Relaxed structures: Nb3Au2

The amount of Si in Nb3Au2 was varied, by putting it in place of one Nb atom (next to 5 Au and 9 Nb) in cells of 45, 25 and 10 atoms. In each cell the atoms and the lattice relaxed.

Nb3Au2 (I4/mmm), relaxed in SCAN (VASP):
{"group": "I4/mmm", "cell": {"a": 3.408, "c": 15.14}, "sites": [["Au", "4e", 0, 0, 0.2001], ["Nb", "2a", 0, 0, 0], ["Nb", "4e", 0, 0, 0.3976]]}

Nb3Au2 (I4/mmm), relaxed in HSE12 (our DFT code):
{"group": "I4/mmm", "cell": {"a": 3.381, "c": 15.305}, "sites": [["Au", "4e", 0, 0, 0.1994], ["Nb", "2a", 0, 0, 0], ["Nb", "4e", 0, 0, 0.4005]]}

Nb3Au2 (I4/mmm), relaxed in vdW-DF-cx (SIESTA):
{"group": "I4/mmm", "cell": {"a": 3.374, "c": 15.29}, "sites": [["Au", "4e", 0, 0, 0.1988], ["Nb", "2a", 0, 0, 0], ["Nb", "4e", 0, 0, 0.4008]]}

Si substituting for Nb (next to 5 Au and 9 Nb) in Nb3Au2 (I4/mmm), 3.7% Si, relaxed in r2SCAN (our DFT code):
{"group": "I4mm", "cell": {"a": 10.171, "c": 15.336}, "sites": [["Au", "2a", 0, 0, 0.1399], ["Au", "2a", 0, 0, 0.5329], ["Au", "8c", 0.1599, 0.1599, 0.0311], ["Au", "8c", 0.1689, 0.1689, 0.6332], ["Au", "8d", 0, 0.3333, 0.135], ["Au", "8d", 0, 0.3342, 0.533], ["Nb", "2a", 0, 0, 0.3349], ["Nb", "2a", 0, 0, 0.7293], ["Nb", "8c", 0.166, 0.166, 0.2339], ["Nb", "8c", 0.1675, 0.1675, 0.8335], ["Nb", "8c", 0.1683, 0.1683, 0.4341], ["Nb", "8d", 0, 0.3302, 0.9352], ["Nb", "8d", 0, 0.3324, 0.7338], ["Nb", "8d", 0, 0.3341, 0.3343], ["Si", "2a", 0, 0, 0.9147]]}

Si substituting for Nb (next to 5 Au and 9 Nb) in Nb3Au2 (I4/mmm), 3.7% Si, relaxed in PBEsol (our DFT code):
{"group": "I4mm", "cell": {"a": 10.091, "c": 15.189}, "sites": [["Au", "2a", 0, 0, 0.1399], ["Au", "2a", 0, 0, 0.5337], ["Au", "8c", 0.1592, 0.1592, 0.031], ["Au", "8c", 0.1692, 0.1692, 0.6328], ["Au", "8d", 0, 0.3333, 0.1344], ["Au", "8d", 0, 0.3337, 0.5333], ["Nb", "2a", 0, 0, 0.3353], ["Nb", "2a", 0, 0, 0.7298], ["Nb", "8c", 0.1659, 0.1659, 0.2337], ["Nb", "8c", 0.1676, 0.1676, 0.8337], ["Nb", "8c", 0.1684, 0.1684, 0.4342], ["Nb", "8d", 0, 0.3313, 0.9348], ["Nb", "8d", 0, 0.3323, 0.7337], ["Nb", "8d", 0, 0.3339, 0.3341], ["Si", "2a", 0, 0, 0.9179]]}

Si substituting for Nb (next to 5 Au and 9 Nb) in Nb3Au2 (I4/mmm), 3.7% Si, relaxed in HSE06 (our DFT code):
{"group": "I4mm", "cell": {"a": 10.118, "c": 15.355}, "sites": [["Au", "2a", 0, 0, 0.14], ["Au", "2a", 0, 0, 0.5326], ["Au", "8c", 0.16, 0.16, 0.0314], ["Au", "8c", 0.169, 0.169, 0.633], ["Au", "8d", 0, 0.3339, 0.1351], ["Au", "8d", 0, 0.3344, 0.5326], ["Nb", "2a", 0, 0, 0.3345], ["Nb", "2a", 0, 0, 0.7294], ["Nb", "8c", 0.1661, 0.1661, 0.2348], ["Nb", "8c", 0.1675, 0.1675, 0.8335], ["Nb", "8c", 0.1686, 0.1686, 0.4331], ["Nb", "8d", 0, 0.3293, 0.935], ["Nb", "8d", 0, 0.3319, 0.7344], ["Nb", "8d", 0, 0.3343, 0.3342], ["Si", "2a", 0, 0, 0.9152]]}

Si substituting for Nb (next to 5 Au and 9 Nb) in Nb3Au2 (I4/mmm), 6.67% Si, relaxed in r2SCAN (our DFT code):
{"group": "I4", "cell": {"a": 7.563, "c": 15.361}, "sites": [["Au", "2a", 0, 0, 0.5986], ["Au", "2a", 0, 0, 0.9914], ["Au", "8c", 0.0972, 0.2849, 0.1025], ["Au", "8c", 0.0974, 0.305, 0.4998], ["Nb", "2a", 0, 0, 0.4011], ["Nb", "2a", 0, 0, 0.798], ["Nb", "8c", 0.1006, 0.303, 0.2988], ["Nb", "8c", 0.1009, 0.3023, 0.6975], ["Nb", "8c", 0.1077, 0.2993, 0.8995], ["Si", "2a", 0, 0, 0.2185]]}

Si substituting for Nb (next to 5 Au and 9 Nb) in Nb3Au2 (I4/mmm), 6.67% Si, relaxed in PBEsol (our DFT code):
{"group": "I4", "cell": {"a": 7.507, "c": 15.202}, "sites": [["Au", "2a", 0, 0, 0.3914], ["Au", "2a", 0, 0, 0.9979], ["Au", "8c", 0.0965, 0.3054, 0.9003], ["Au", "8c", 0.0971, 0.2833, 0.5026], ["Nb", "2a", 0, 0, 0.1981], ["Nb", "2a", 0, 0, 0.8004], ["Nb", "8c", 0.099, 0.3019, 0.0978], ["Nb", "8c", 0.1008, 0.3028, 0.6988], ["Nb", "8c", 0.1075, 0.2993, 0.2996], ["Si", "2a", 0, 0, 0.6154]]}

Si substituting for Nb (next to 5 Au and 9 Nb) in Nb3Au2 (I4/mmm), 6.67% Si, relaxed in HSE06 (our DFT code):
{"group": "I4", "cell": {"a": 7.524, "c": 15.382}, "sites": [["Au", "2a", 0, 0, 0.3916], ["Au", "2a", 0, 0, 0.9991], ["Au", "8c", 0.0971, 0.3047, 0.8998], ["Au", "8c", 0.0975, 0.2856, 0.5023], ["Nb", "2a", 0, 0, 0.1981], ["Nb", "2a", 0, 0, 0.8009], ["Nb", "8c", 0.1011, 0.3033, 0.699], ["Nb", "8c", 0.1023, 0.3029, 0.098], ["Nb", "8c", 0.1083, 0.2992, 0.2989], ["Si", "2a", 0, 0, 0.6182]]}

Si substituting for Nb (next to 5 Au and 9 Nb) in Nb3Au2 (I4/mmm), 16.7% Si, relaxed in r2SCAN (our DFT code):
10
Lattice="3.3618 3.3618 0 3.3532 -3.3532 0 -1.6766 1.6766 -7.7383" pbc="T T T"
Nb 0 0 -6.18
Nb 3.358 0.004 -6.225
Au 1.677 -1.677 -4.721
Au 1.681 1.681 -4.675
Au 0 0 -3.083
Au 3.358 0.004 -3.081
Nb 1.681 1.681 -1.633
Si 1.677 -1.677 -1.273
Nb 0 0 -0.045
Nb 3.358 0.004 -0.038

Si substituting for Nb (next to 5 Au and 9 Nb) in Nb3Au2 (I4/mmm), 16.7% Si, relaxed in PBEsol (our DFT code):
10
Lattice="3.3369 3.3369 0 3.3283 -3.3283 0 -1.6641 1.6641 -7.6482" pbc="T T T"
Nb 3.333 0.004 -6.15
Nb 0 0 -6.107
Au 1.664 -1.664 -4.651
Au 1.668 1.668 -4.61
Au 0 0 -3.043
Au 3.333 0.004 -3.039
Nb 1.668 1.668 -1.596
Si 1.664 -1.664 -1.315
Nb 0 0 -0.045
Nb 3.333 0.004 -0.037

Si substituting for Nb (next to 5 Au and 9 Nb) in Nb3Au2 (I4/mmm), 16.7% Si, relaxed in SCAN (VASP):
10
Lattice="3.3685 3.3685 0 3.3643 -3.3643 0 -1.6821 1.6821 -7.6106" pbc="T T T"
Nb 0 0 -6.052
Nb 3.366 0.002 -6.07
Au 1.682 -1.682 -4.614
Au 1.684 1.684 -4.585
Au 0 0 -3.033
Au 3.366 0.002 -3.033
Nb 1.684 1.684 -1.634
Si 1.682 -1.682 -1.341
Nb 0 0 -0.043
Nb 3.366 0.002 -0.039

Si substituting for Nb (next to 5 Au and 9 Nb) in Nb3Au2 (I4/mmm), 16.7% Si, relaxed in HSE06 (our DFT code):
10
Lattice="3.3452 3.3452 0 3.3343 -3.3343 0 -1.6671 1.6671 -7.752" pbc="T T T"
Nb 0 0 -6.209
Nb 3.34 0.005 -6.246
Au 1.667 -1.667 -4.727
Au 1.673 1.673 -4.685
Au 0 0 -3.082
Au 3.34 0.005 -3.081
Nb 1.673 1.673 -1.632
Si 1.667 -1.667 -1.28
Nb 0 0 -0.035
Nb 3.34 0.005 -0.031

Si substituting for Nb (next to 5 Au and 9 Nb) in Nb3Au2 (I4/mmm), 16.7% Si, relaxed in HSE12 (our DFT code):
10
Lattice="3.342 3.342 0 3.3306 -3.3306 0 -1.6653 1.6653 -7.754" pbc="T T T"
Nb 0 0 -6.216
Nb 3.336 0.006 -6.247
Au 1.665 -1.665 -4.727
Au 1.671 1.671 -4.686
Au 0 0 -3.082
Au 3.336 0.006 -3.084
Nb 1.671 1.671 -1.638
Si 1.665 -1.665 -1.277
Nb 0 0 -0.031
Nb 3.336 0.006 -0.028

Si substituting for Nb (next to 5 Au and 9 Nb) in Nb3Au2 (I4/mmm), 16.7% Si, relaxed in vdW-DF-cx (SIESTA):
10
Lattice="3.3363 3.3363 0 3.3308 -3.3308 0 -1.6654 1.6654 -7.7273" pbc="T T T"
Nb 0 0 -6.179
Nb 3.334 0.003 -6.224
Au 1.665 -1.665 -4.702
Au 1.668 1.668 -4.669
Au 0 0 -3.061
Au 3.334 0.003 -3.058
Nb 1.668 1.668 -1.593
Si 1.665 -1.665 -1.348
Nb 0 0 -0.041
Nb 3.334 0.003 -0.034
